Relaxed structures: SrSiO3

In SrSiO3, one Si atom in 8 (site 1 of 2) was replaced by Ga or In. All runs used one cell of 40 atoms, in which the atoms and the lattice relaxed.

SrSiO3 (P21/c), relaxed in HSE06:
{"group": "P2_1/c", "cell": {"a": 7.478, "b": 6.11, "c": 13.474, "beta": 116.68}, "sites": [["O", "4e", 0.0152, 0.6153, 0.8524], ["O", "4e", 0.0585, 0.1776, 0.902], ["O", "4e", 0.3089, 0.0947, 0.3449], ["O", "4e", 0.3174, 0.0565, 0.5421], ["O", "4e", 0.396, 0.6283, 0.5484], ["O", "4e", 0.4337, 0.6695, 0.2322], ["Si", "4e", 0.1598, 0.088, 0.4086], ["Si", "4e", 0.4493, 0.6507, 0.1187], ["Sr", "4e", 0.2142, 0.1021, 0.1258], ["Sr", "4e", 0.2577, 0.5873, 0.3422]]}

SrSiO3 (P21/c), relaxed in PBEsol:
{"group": "P2_1/c", "cell": {"a": 7.458, "b": 6.059, "c": 13.427, "beta": 116.85}, "sites": [["O", "4e", 0.0108, 0.6182, 0.8518], ["O", "4e", 0.055, 0.1737, 0.9004], ["O", "4e", 0.3059, 0.0912, 0.3427], ["O", "4e", 0.3174, 0.0608, 0.5429], ["O", "4e", 0.3973, 0.6265, 0.5468], ["O", "4e", 0.4331, 0.6757, 0.2331], ["Si", "4e", 0.1571, 0.0883, 0.4078], ["Si", "4e", 0.4501, 0.6509, 0.119], ["Sr", "4e", 0.2158, 0.0997, 0.1259], ["Sr", "4e", 0.2563, 0.5892, 0.3413]]}

SrSiO3 (P21/c), relaxed in r2SCAN:
{"group": "P2_1/c", "cell": {"a": 7.476, "b": 6.079, "c": 13.487, "beta": 117.0}, "sites": [["O", "4e", 0.0122, 0.6163, 0.8528], ["O", "4e", 0.0563, 0.1761, 0.8997], ["O", "4e", 0.3072, 0.09, 0.3441], ["O", "4e", 0.3179, 0.0595, 0.5422], ["O", "4e", 0.3977, 0.629, 0.547], ["O", "4e", 0.4333, 0.674, 0.2312], ["Si", "4e", 0.1586, 0.0881, 0.4081], ["Si", "4e", 0.4504, 0.6499, 0.1183], ["Sr", "4e", 0.215, 0.0994, 0.1256], ["Sr", "4e", 0.2564, 0.5906, 0.3404]]}

SrSiO3 (P21/c), relaxed in r2SCAN+D4:
{"group": "P2_1/c", "cell": {"a": 7.456, "b": 6.059, "c": 13.452, "beta": 117.06}, "sites": [["O", "4e", 0.0109, 0.6169, 0.8529], ["O", "4e", 0.0553, 0.1756, 0.899], ["O", "4e", 0.3065, 0.0886, 0.3437], ["O", "4e", 0.3178, 0.0605, 0.5424], ["O", "4e", 0.3982, 0.6291, 0.5465], ["O", "4e", 0.4332, 0.6758, 0.2313], ["Si", "4e", 0.1579, 0.088, 0.408], ["Si", "4e", 0.4507, 0.6497, 0.1183], ["Sr", "4e", 0.2154, 0.0985, 0.1255], ["Sr", "4e", 0.2559, 0.5914, 0.3399]]}

Ga substituting for Si (site 1 of 2) in SrSiO3 (P21/c), 1 in 8, spin-polarized, relaxed in HSE06:
40
Lattice="0.057 -6.1007 0.0143 -7.5233 0.071 -0.0218 -1.3609 0.0425 -12.1697" pbc="T T T"
O -6.327 -5.132 -11.7
O -6.685 -2.468 -11.458
O -2.371 -4.923 -10.978
Si -3.126 -3.509 -11.026
Si -6.251 -3.86 -10.714
Sr -8.1 -0.441 -10.516
O -4.627 -3.693 -10.277
O -2.444 -2.253 -10.31
Sr -4.34 -0.441 -10.333
O -7.033 -4.107 -9.342
O -6.252 -0.933 -8.906
Sr -1.49 -3.55 -7.991
O -3.293 -5.423 -7.918
O -1.123 -0.672 -7.911
Sr -5.208 -3.719 -7.618
Si -7.035 -0.907 -7.524
O -3.385 -1.989 -7.245
Si -2.654 -0.564 -7.207
O -7.021 -2.279 -6.717
O -6.47 -5.756 -6.566
O -2.327 -0.32 -5.594
O -1.718 -3.795 -5.512
Si -6.152 -5.523 -4.956
O -5.388 -4.114 -4.9
Si -1.734 -5.152 -4.675
Sr -3.54 -2.387 -4.525
O -7.676 -5.417 -4.261
Sr -7.296 -2.524 -4.201
O -5.501 -0.653 -4.227
O -2.552 -5.009 -3.317
O -1.653 -1.909 -2.746
Sr -4.56 -5.377 -2.052
O -6.579 -3.737 -2.014
O -4.08 -2.514 -2.007
Sr -0.881 -5.325 -1.528
Si -2.591 -2.049 -1.457
Ga -5.696 -2.527 -1.079
O -6.554 -0.831 -1.136
O -2.753 -0.684 -0.636
O -2.083 -3.281 -0.461

Ga substituting for Si (site 1 of 2) in SrSiO3 (P21/c), 1 in 8, spin-polarized, relaxed in PBEsol:
40
Lattice="0.0302 -6.0517 -0.0086 -7.5125 0.0372 -0.03 -1.3724 -0.0094 -12.0832" pbc="T T T"
O -6.164 -5.178 -11.561
O -6.687 -2.513 -11.409
Si -3.094 -3.549 -10.958
O -2.388 -4.997 -10.885
Si -6.195 -3.859 -10.631
Sr -8.038 -0.528 -10.577
O -2.354 -2.294 -10.278
O -4.587 -3.603 -10.155
Sr -4.305 -0.539 -10.244
O -7.006 -4.117 -9.259
O -6.25 -1 -8.87
Sr -1.513 -3.577 -7.969
O -3.382 -5.373 -7.865
O -1.155 -0.615 -7.92
Sr -5.23 -3.689 -7.558
Si -7.075 -0.918 -7.498
O -3.398 -2.017 -7.251
Si -2.679 -0.577 -7.176
O -7.089 -2.294 -6.675
O -6.521 -5.707 -6.57
O -2.323 -0.391 -5.552
O -1.736 -3.798 -5.496
Si -6.173 -5.528 -4.946
O -5.432 -4.096 -4.865
Si -1.765 -5.162 -4.65
Sr -3.574 -2.418 -4.508
O -7.697 -5.481 -4.218
Sr -7.324 -2.507 -4.184
O -5.465 -0.728 -4.249
O -2.605 -5.02 -3.293
O -1.732 -1.945 -2.783
Sr -4.623 -5.361 -1.966
O -6.648 -3.721 -2.009
O -4.135 -2.61 -2.021
Sr -0.894 -5.407 -1.538
Si -2.654 -2.117 -1.464
Ga -5.79 -2.408 -1.119
O -6.541 -0.758 -1.136
O -2.793 -0.741 -0.638
O -2.078 -3.337 -0.489

Ga substituting for Si (site 1 of 2) in SrSiO3 (P21/c), 1 in 8, spin-polarized, relaxed in r2SCAN:
40
Lattice="0.0489 -6.0566 0.0205 -7.5372 0.0605 -0.0022 -1.3318 0.0532 -12.1306" pbc="T T T"
O -6.249 -5.083 -11.651
O -6.621 -2.416 -11.393
Si -3.087 -3.498 -10.986
O -2.348 -4.92 -10.923
Si -6.204 -3.812 -10.658
Sr -8.058 -0.445 -10.514
O -2.379 -2.242 -10.291
Sr -4.317 -0.471 -10.27
O -4.582 -3.642 -10.208
O -7.008 -4.082 -9.302
O -6.234 -0.946 -8.848
Sr -1.468 -3.547 -7.98
O -3.318 -5.367 -7.868
O -1.112 -0.613 -7.913
Sr -5.209 -3.663 -7.576
Si -7.047 -0.882 -7.484
O -3.364 -1.981 -7.252
Si -2.64 -0.553 -7.192
O -7.053 -2.246 -6.66
O -6.493 -5.676 -6.525
O -2.295 -0.341 -5.576
O -1.691 -3.772 -5.493
Si -6.159 -5.476 -4.912
O -5.416 -4.058 -4.818
Si -1.72 -5.125 -4.647
Sr -3.545 -2.376 -4.512
O -7.68 -5.425 -4.192
Sr -7.327 -2.448 -4.154
O -5.466 -0.652 -4.225
O -2.558 -4.976 -3.3
O -1.705 -1.896 -2.745
Sr -4.574 -5.325 -2.018
O -4.11 -2.58 -1.997
O -6.676 -3.638 -1.935
Sr -0.894 -5.371 -1.512
Si -2.63 -2.08 -1.449
O -6.548 -0.791 -1.136
Ga -5.709 -2.427 -1.047
O -2.809 -0.714 -0.628
O -2.099 -3.304 -0.458

Ga substituting for Si (site 1 of 2) in SrSiO3 (P21/c), 1 in 8, spin-polarized, relaxed in r2SCAN+D4:
40
Lattice="0.0479 -6.0384 0.0208 -7.5117 0.0592 0.0045 -1.3164 0.0538 -12.0992" pbc="T T T"
O -6.227 -5.077 -11.623
O -6.598 -2.411 -11.362
O -2.321 -4.902 -10.883
Si -3.067 -3.485 -10.95
Si -6.183 -3.807 -10.629
Sr -8.026 -0.448 -10.476
O -2.366 -2.23 -10.25
O -4.563 -3.639 -10.18
Sr -4.293 -0.465 -10.231
O -6.984 -4.084 -9.274
O -6.207 -0.962 -8.822
Sr -1.461 -3.543 -7.965
O -1.106 -0.609 -7.894
O -3.313 -5.353 -7.85
Sr -5.19 -3.651 -7.552
Si -7.019 -0.885 -7.459
O -3.355 -1.981 -7.232
Si -2.633 -0.554 -7.172
O -7.028 -2.245 -6.631
O -6.463 -5.66 -6.507
O -2.288 -0.342 -5.558
O -1.677 -3.76 -5.486
Si -6.128 -5.463 -4.896
O -5.383 -4.047 -4.803
Si -1.71 -5.108 -4.635
Sr -3.525 -2.373 -4.495
O -7.647 -5.413 -4.175
O -5.436 -0.657 -4.209
Sr -7.294 -2.445 -4.135
O -2.546 -4.943 -3.29
O -1.682 -1.871 -2.728
Sr -4.561 -5.302 -2.017
O -4.09 -2.555 -1.99
O -6.636 -3.644 -1.94
Sr -0.886 -5.339 -1.506
Si -2.613 -2.059 -1.437
O -6.528 -0.782 -1.124
Ga -5.694 -2.426 -1.047
O -2.79 -0.698 -0.612
O -2.086 -3.289 -0.453

In substituting for Si (site 1 of 2) in SrSiO3 (P21/c), 1 in 8, spin-polarized, relaxed in HSE06:
40
Lattice="0.0853 -6.0924 -0.0237 -7.5444 0.1049 -0.0686 -1.4369 -0.023 -12.3284" pbc="T T T"
O -6.567 -4.737 -12.059
O -6.595 -2.22 -11.417
O -2.418 -4.996 -11.184
Si -3.145 -3.569 -11.216
Si -6.27 -3.714 -10.832
Sr -8.136 -0.322 -10.665
O -2.442 -2.317 -10.503
Sr -4.355 -0.558 -10.487
O -4.638 -3.76 -10.442
O -7.054 -4.108 -9.499
O -6.26 -0.841 -9.03
O -3.257 -5.447 -8.079
Sr -1.492 -3.556 -8.093
O -1.132 -0.737 -8.006
Sr -5.209 -3.795 -7.736
Si -7.057 -0.915 -7.663
O -3.413 -2.027 -7.396
Si -2.674 -0.608 -7.325
O -7.029 -2.311 -6.897
O -6.491 -5.779 -6.704
O -2.383 -0.366 -5.705
O -1.75 -3.819 -5.622
Si -6.196 -5.536 -5.092
O -5.42 -4.132 -5.054
Si -1.765 -5.195 -4.81
Sr -3.579 -2.435 -4.594
O -7.736 -5.442 -4.447
Sr -7.35 -2.537 -4.329
O -5.573 -0.671 -4.315
O -2.6 -5.058 -3.461
O -1.626 -1.863 -2.749
O -6.68 -3.859 -2.3
Sr -4.622 -5.432 -2.212
O -4.036 -2.64 -2.106
Sr -0.956 -5.397 -1.643
Si -2.617 -2.074 -1.503
O -6.67 -0.758 -1.094
In -5.803 -2.705 -0.978
O -2.89 -0.713 -0.683
O -2.035 -3.259 -0.484

In substituting for Si (site 1 of 2) in SrSiO3 (P21/c), 1 in 8, spin-polarized, relaxed in PBEsol:
40
Lattice="0.0503 -6.0955 -0.0722 -7.5197 0.0613 -0.0812 -1.4551 -0.1303 -12.1977" pbc="T T T"
O -6.169 -5.165 -11.747
O -6.698 -2.504 -11.409
Si -3.116 -3.653 -11.111
O -2.47 -5.128 -11.04
Si -6.185 -3.902 -10.747
Sr -8.091 -0.485 -10.703
O -2.326 -2.409 -10.462
Sr -4.378 -0.681 -10.446
O -4.588 -3.626 -10.266
O -7.008 -4.239 -9.389
O -6.272 -0.953 -8.988
Sr -1.543 -3.636 -8.093
O -3.362 -5.47 -7.998
O -1.184 -0.736 -7.988
Sr -5.222 -3.842 -7.662
Si -7.105 -0.976 -7.62
O -3.443 -2.091 -7.355
Si -2.714 -0.655 -7.26
O -7.09 -2.396 -6.871
O -6.555 -5.848 -6.699
O -1.793 -3.904 -5.628
O -2.367 -0.476 -5.629
Si -6.22 -5.651 -5.072
O -5.457 -4.225 -5.022
Si -1.816 -5.278 -4.79
Sr -3.621 -2.513 -4.578
O -7.758 -5.547 -4.391
Sr -7.395 -2.637 -4.393
O -5.567 -0.825 -4.302
O -2.671 -5.127 -3.443
O -1.715 -1.985 -2.845
O -6.73 -3.857 -2.286
O -4.098 -2.757 -2.105
Sr -4.656 -5.37 -2.045
Sr -0.97 -5.477 -1.658
Si -2.661 -2.173 -1.54
In -5.962 -2.418 -1.153
O -6.619 -0.544 -1.037
O -2.879 -0.795 -0.721
O -2.014 -3.333 -0.531

In substituting for Si (site 1 of 2) in SrSiO3 (P21/c), 1 in 8, spin-polarized, relaxed in r2SCAN:
40
Lattice="0.0789 -6.0576 -0.0195 -7.5491 0.0963 -0.0507 -1.4086 -0.0158 -12.2941" pbc="T T T"
O -6.537 -4.681 -12.036
O -6.508 -2.179 -11.362
Si -3.105 -3.56 -11.179
O -2.375 -4.985 -11.148
Si -6.224 -3.683 -10.789
Sr -8.093 -0.33 -10.654
O -2.388 -2.309 -10.475
O -4.592 -3.757 -10.388
Sr -4.321 -0.565 -10.42
O -7.025 -4.092 -9.469
O -6.234 -0.852 -8.976
Sr -1.475 -3.554 -8.091
O -3.272 -5.41 -8.045
O -1.123 -0.705 -8.008
Sr -5.205 -3.764 -7.7
Si -7.06 -0.904 -7.624
O -3.4 -2.025 -7.397
Si -2.662 -0.605 -7.31
O -7.045 -2.295 -6.846
O -6.516 -5.722 -6.663
O -2.354 -0.384 -5.689
O -1.733 -3.802 -5.613
Si -6.198 -5.499 -5.052
O -5.431 -4.09 -5.002
Si -1.757 -5.17 -4.788
Sr -3.58 -2.425 -4.573
O -7.735 -5.437 -4.384
Sr -7.37 -2.487 -4.303
O -5.547 -0.672 -4.303
O -2.61 -5.024 -3.449
O -1.658 -1.848 -2.739
O -6.717 -3.815 -2.271
Sr -4.626 -5.414 -2.176
O -4.058 -2.643 -2.091
Sr -0.96 -5.403 -1.628
Si -2.641 -2.075 -1.485
O -6.669 -0.74 -1.071
In -5.819 -2.66 -0.948
O -2.909 -0.713 -0.661
O -2.048 -3.263 -0.477

In substituting for Si (site 1 of 2) in SrSiO3 (P21/c), 1 in 8, spin-polarized, relaxed in r2SCAN+D4:
40
Lattice="0.0754 -6.0366 -0.0213 -7.5272 0.0919 -0.0474 -1.3996 -0.0201 -12.2601" pbc="T T T"
O -6.513 -4.673 -12.005
O -6.479 -2.175 -11.329
O -2.358 -4.979 -11.117
Si -3.086 -3.555 -11.147
Si -6.198 -3.678 -10.756
Sr -8.06 -0.34 -10.625
O -4.57 -3.75 -10.355
O -2.366 -2.307 -10.444
Sr -4.3 -0.572 -10.384
O -7 -4.091 -9.44
O -6.208 -0.868 -8.948
Sr -1.468 -3.549 -8.074
O -3.271 -5.389 -8.027
O -1.119 -0.698 -7.992
Sr -5.188 -3.747 -7.676
Si -7.039 -0.906 -7.6
O -3.393 -2.023 -7.387
Si -2.656 -0.605 -7.293
O -7.031 -2.294 -6.818
O -6.498 -5.702 -6.647
O -2.349 -0.391 -5.672
O -1.727 -3.79 -5.604
Si -6.178 -5.484 -5.037
O -5.414 -4.076 -4.984
Si -1.755 -5.156 -4.776
Sr -3.57 -2.421 -4.559
O -7.714 -5.432 -4.367
Sr -7.351 -2.476 -4.289
O -5.522 -0.678 -4.291
O -2.609 -5.001 -3.44
O -1.655 -1.836 -2.733
O -6.703 -3.808 -2.268
Sr -4.617 -5.402 -2.169
O -4.052 -2.633 -2.086
Sr -0.963 -5.384 -1.625
Si -2.637 -2.067 -1.479
O -6.655 -0.74 -1.065
In -5.811 -2.657 -0.942
O -2.904 -0.708 -0.653
O -2.041 -3.255 -0.476
